Computed properties of CrIrCoPb (F-43m)

The starting structure is that of CrCo2Si (Fm-3m), with Si replaced by Pb and half of the Co replaced by Ir in one ordered arrangement.

The geometry is from PBE (VASP, 500 eV cutoff) under symmetry constraints. Values from the machine-learned potential PET-OMat-S follow a separate relaxation.

Computing times, on virtual CPUs of a shared server
Method | k-points | One run
PBE (VASP) | 11×11×11 | 54 s on 8 CPUs
PET-OMat-S | n/a | under 1 s on 1 CPU
One run is the wall time to compute the 4-atom cell from scratch, at fixed geometry with those k-points, plus any analysis of its bands, orbitals and charges, which differs between methods.

The density of states is a broadened average over interpolated bands, and can be 20% or more from the value at the Fermi level itself. The Fermi velocity is from interpolated bands, which at times puts it 10 to 20% too low. Bulk CrIrCoPb was computed with parallel spins. At its relaxed geometry under PBE, the lower of two antiparallel starts ends about 55 meV per magnetic atom higher, and no other order was tried.

Formation energy (eV/atom): PBE gives 0.371, PET-OMat-S gives 0.369
Spin moment per atom (μB): PBE gives 1.01
Volume per atom (Å³): PBE gives 15.63, PET-OMat-S gives 15.66
Bulk modulus (GPa): PET-OMat-S gives 148
Density of states at E_F (states/eV per atom): PBE gives 0.71
Mean Fermi velocity (10⁵ m/s): PBE gives 2.1

It has no band gap in PBE, and the states at the Fermi level are mainly Cr d and Ir d.

At 0 K, PET-OMat-S finds no imaginary vibration in a supercell of 32 atoms. In PBE it is unstable against its elements.

The crystal is cubic (F-43m). Its primitive cell in POSCAR format:
CrIrCoPb
1.0
0 3.1502 3.1502
3.1502 0 3.1502
3.1502 3.1502 0
Cr Co Ir Pb
1 1 1 1
Direct
0 0 0
0.75 0.75 0.75
0.25 0.25 0.25
0.5 0.5 0.5